Relaxed structures: Mo3PdSe8

In Mo3PdSe8, every Pd atom was replaced by Ni, Sn or Pt. Each began in the structure of Mo3PdSe8, and the atoms and the lattice relaxed within its symmetry.

NiMo3Se8 (R-3), spin-polarized, relaxed in PBEsol:
{"group": "R-3", "cell": {"a": 8.615, "c": 10.483}, "sites": [["Mo", "9d", 0, 0.5, 0.5], ["Ni", "3b", 0, 0, 0.5], ["Se", "6c", 0, 0, 0.1304], ["Se", "18f", 0.0012, 0.7526, 0.6225]]}

SnMo3Se8 (R-3), spin-polarized, relaxed in PBEsol:
{"group": "R-3", "cell": {"a": 8.891, "c": 10.817}, "sites": [["Mo", "9d", 0, 0.5, 0.5], ["Se", "6c", 0, 0, 0.1318], ["Se", "18f", 0.0022, 0.2777, 0.6361], ["Sn", "3b", 0, 0, 0.5]]}

SnMo3Se8 (R-3), spin-polarized, relaxed in HSE06:
{"group": "R-3", "cell": {"a": 9.042, "c": 10.988}, "sites": [["Mo", "9e", 0, 0.5, 0], ["Se", "6c", 0, 0, 0.3696], ["Se", "18f", 0.0006, 0.7293, 0.1339], ["Sn", "3a", 0, 0, 0]]}

Mo3PtSe8 (R-3), spin-polarized, relaxed in PBEsol:
{"group": "R-3", "cell": {"a": 8.669, "c": 10.585}, "sites": [["Mo", "9d", 0, 0.5, 0.5], ["Pt", "3b", 0, 0, 0.5], ["Se", "6c", 0, 0, 0.1307], ["Se", "18f", 0.0033, 0.2554, 0.6254]]}

Mo3PtSe8 (R-3), spin-polarized, relaxed in HSE06:
{"group": "R-3", "cell": {"a": 8.757, "c": 10.665}, "sites": [["Mo", "9d", 0, 0.5, 0.5], ["Pt", "3b", 0, 0, 0.5], ["Se", "6c", 0, 0, 0.1275], ["Se", "18f", 0.0008, 0.2525, 0.6253]]}
